Relaxed structures: NbSi2

A uniaxial stress strained NbSi2 along [1-100]. Positive strain is tensile. The atoms and the rest of the lattice relaxed, so that the only stress is the imposed one.

NbSi2 (P6422), -1.5% uniaxial strain along [1-100], relaxed in PBEsol (Quantum ESPRESSO):
{"group": "C222", "cell": {"a": 4.781, "b": 8.135, "c": 6.58}, "sites": [["Nb", "2b", 0, 0.5, 0], ["Nb", "4k", 0.25, 0.25, 0.6672], ["Si", "4g", 0, 0.1598, 0], ["Si", "8l", 0.2392, 0.0804, 0.3329]]}

NbSi2 (P6422), +1.5% uniaxial strain along [1-100], relaxed in PBEsol (Quantum ESPRESSO):
{"group": "C222", "cell": {"a": 4.757, "b": 8.383, "c": 6.553}, "sites": [["Nb", "2b", 0, 0.5, 0], ["Nb", "4k", 0.25, 0.25, 0.666], ["Si", "4g", 0, 0.1593, 0], ["Si", "8l", 0.2395, 0.0793, 0.3337]]}

NbSi2 (P6422), +3% uniaxial strain along [1-100], relaxed in PBEsol (Quantum ESPRESSO):
{"group": "C222", "cell": {"a": 4.745, "b": 8.507, "c": 6.541}, "sites": [["Nb", "2b", 0, 0.5, 0], ["Nb", "4k", 0.25, 0.25, 0.6653], ["Si", "4g", 0, 0.1589, 0], ["Si", "8l", 0.2397, 0.0789, 0.334]]}

NbSi2 (P6422), +3% uniaxial strain along [1-100], other dimensions held, relaxed in PBEsol (Quantum ESPRESSO):
{"group": "C222", "cell": {"a": 4.769, "b": 8.507, "c": 6.566}, "sites": [["Nb", "2b", 0, 0.5, 0], ["Nb", "4k", 0.25, 0.25, 0.6655], ["Si", "4g", 0, 0.1589, 0], ["Si", "8l", 0.2396, 0.079, 0.3339]]}
